Crystal record: Li3FeCo2O6 (C2/m)

The starting structure is Materials Project mp-761602.

Method
VASP relaxed the atoms and the lattice in PBE+U, with PBE PAW potentials (Li_sv, O, Fe_pv, Co), a 520 eV cutoff, Gaussian smearing of 0.05 eV, U = 5.3 eV on Fe d, U = 3.32 eV on Co d and 8×4×8 k-points along the computed cell's own vectors. r2SCAN was run once at that geometry, with no U, from the same starting spins. The spins are collinear and spin–orbit coupling is left out, so no moment has an orbital part. An atom's moment is the part within a sphere round it, so the atoms' moments needn't add up to the cell's. In a test, such moments on V to Ni lay typically 0.2 to 0.4 μB from measured ordered moments. In a test, a search of spin orders like the one below ended with antiparallel spins for three in four known antiferromagnets, and with parallel ones for seven in eight ferromagnets.

Computing times, on virtual CPUs of a shared server
Method | k-points | Work | Runs | Total CPU time
PBE+U (VASP) | 8×4×8 | 1 cell of 12 atoms, relaxed | 26 | 22 h
r2SCAN (VASP) | 8×4×8 | 1 cell of 12 atoms, fixed geometry | 1 | 24 min
A total includes any relaxation, mostly from another method's geometry, and further runs for band edges, spin states, other properties or references, whose cells and meshes can differ.

The PBE+U formation energy is against the pure elements, each relaxed by the same method but with no U on Fe or Co. It includes the fitted corrections of Wang et al. (2021) that the Materials Project uses: −0.687 eV for each O, −2.256 eV for each Fe and −1.638 eV for each Co. In a test on known compounds, such values lay typically 0.05 eV per atom from measured enthalpies, and over 0.18 in one case of ten. It doesn't show whether the crystal is stable against other compounds.

Results
Property | Method and value
Net spin moment of the 12-atom cell | PBE+U gives 5.00 μB, r2SCAN gives 5.00 μB
Formation energy | PBE+U gives −1.827 eV/atom
Volume | PBE+U gives 8.58 Å³ per atom

In PBE+U the state given has parallel spins, and a gap at the computed k-points. Its spins started with sizes of 5 μB on Fe and 0.6 μB on Co. The crystal was first relaxed from a start with parallel spins, and two other patterns of signs were then tried at that geometry. The first state is the one given. The nearest other had antiparallel spins that cancel, and lay within 1 meV per atom of Fe of it, above or below. So small a difference leaves the true order open. The same was done from high starting moments on Co, which ended 77 meV per atom higher, with up to 3.1 μB on Co. The relaxation kept the symmetry of the atoms and their starting spins. Any distortions of under 0.02 Å were then averaged out.

Structure
The crystal is monoclinic, C2/m (No. 12), with a = 12.680 Å, b = 2.880 Å, c = 5.823 Å, β = 104.5°. These and the sites are of the conventional cell, and the computed one has 12 atoms.

Element | Site | Position | Spin moment in PBE+U (μB) | Spin moment in r2SCAN (μB)
Li | 4i | 0.3290, 0, 0.6695 | 0.00 | 0.00
Li | 2a | 0, 0, 0 | 0.00 | 0.00
O | 4i | 0.1654, 0, 0.6081 | 0.09 | 0.11
O | 4i | 0.4928, 0, 0.2527 | 0.19 | 0.24
O | 4i | 0.1757, 0, 0.0640 | 0.00 | 0.00
Fe | 2c | 0, 0, 1/2 | 4.27 | 4.10
Co | 4i | 0.3321, 0, 0.1631 | 0.01 | 0.02